Relaxed structures: NiMn

Films of NiMn with (110) faces were cut to different thicknesses. Each has the bulk's composition, and bare surfaces. The in-plane lattice was held at the bulk's, and all atoms relaxed.

NiMn (Pm-3m), spin-polarized, relaxed in vdW-DF-cx (SIESTA):
{"group": "Pm-3m", "cell": {"a": 2.883}, "sites": [["Mn", "1b", 0.5, 0.5, 0.5], ["Ni", "1a", 0, 0, 0]]}

The (110) surface of NiMn (Pm-3m), 4.1 Å film, spin-polarized, relaxed in PBE (Quantum ESPRESSO):
4
Lattice="2.9181 0 0 0 4.1269 0 0 0 15.0652" pbc="T T F"
Mn 1.459 0 6.435
Ni 0 2.063 6.666
Ni 0 0 8.4
Mn 1.459 2.063 8.63

The (110) surface of NiMn (Pm-3m), 4.1 Å film, spin-polarized, relaxed in vdW-DF-cx (SIESTA):
4
Lattice="2.8825 0 0 0 4.0765 0 0 0 15.0652" pbc="T T F"
Mn 1.441 0 6.443
Ni 0 2.038 6.685
Ni 0 0 8.38
Mn 1.441 2.038 8.623

The (110) surface of NiMn (Pm-3m), 6.2 Å film, spin-polarized, relaxed in PBE (Quantum ESPRESSO):
6
Lattice="2.9181 0 0 0 4.1269 0 0 0 17.1304" pbc="T T F"
Mn 1.459 0 6.467
Ni 0 2.063 6.624
Ni 0 0 8.565
Mn 1.459 2.063 8.565
Ni 0 2.063 10.507
Mn 1.459 0 10.664

The (110) surface of NiMn (Pm-3m), 6.2 Å film, spin-polarized, relaxed in vdW-DF-cx (SIESTA):
6
Lattice="2.8825 0 0 0 4.0765 0 0 0 17.1304" pbc="T T F"
Mn 1.441 0 6.491
Ni 0 2.038 6.685
Ni 0 0 8.565
Mn 1.441 2.038 8.565
Ni 0 2.038 10.445
Mn 1.441 0 10.64

The (110) surface of NiMn (Pm-3m), 8.3 Å film, spin-polarized, relaxed in PBE (Quantum ESPRESSO):
8
Lattice="2.9181 0 0 0 4.1269 0 0 0 19.1955" pbc="T T F"
Mn 1.459 0 6.445
Ni 0 2.063 6.654
Ni 0 0 8.543
Mn 1.459 2.063 8.581
Mn 1.459 0 10.614
Ni 0 2.063 10.653
Ni 0 0 12.542
Mn 1.459 2.063 12.751

The (110) surface of NiMn (Pm-3m), 8.3 Å film, spin-polarized, relaxed in vdW-DF-cx (SIESTA):
8
Lattice="2.8825 0 0 0 4.0765 0 0 0 19.1955" pbc="T T F"
Mn 1.441 0 6.486
Ni 0 2.038 6.712
Ni 0 0 8.556
Mn 1.441 2.038 8.6
Mn 1.441 0 10.596
Ni 0 2.038 10.639
Ni 0 0 12.484
Mn 1.441 2.038 12.71

The (110) surface of NiMn (Pm-3m), 10.3 Å film, spin-polarized, relaxed in PBE (Quantum ESPRESSO):
10
Lattice="2.9181 0 0 0 4.1269 0 0 0 21.2607" pbc="T T F"
Mn 1.459 0 6.455
Ni 0 2.063 6.643
Ni 0 0 8.568
Mn 1.459 2.063 8.569
Mn 1.459 0 10.63
Ni 0 2.063 10.63
Ni 0 0 12.692
Mn 1.459 2.063 12.692
Ni 0 2.063 14.617
Mn 1.459 0 14.806

The (110) surface of NiMn (Pm-3m), 10.3 Å film, spin-polarized, relaxed in vdW-DF-cx (SIESTA):
10
Lattice="2.8825 0 0 0 4.0765 0 0 0 21.2607" pbc="T T F"
Mn 1.441 0 6.51
Ni 0 2.038 6.714
Ni 0 0 8.598
Mn 1.441 2.038 8.6
Mn 1.441 0 10.63
Ni 0 2.038 10.63
Ni 0 0 12.663
Mn 1.441 2.038 12.661
Ni 0 2.038 14.547
Mn 1.441 0 14.75
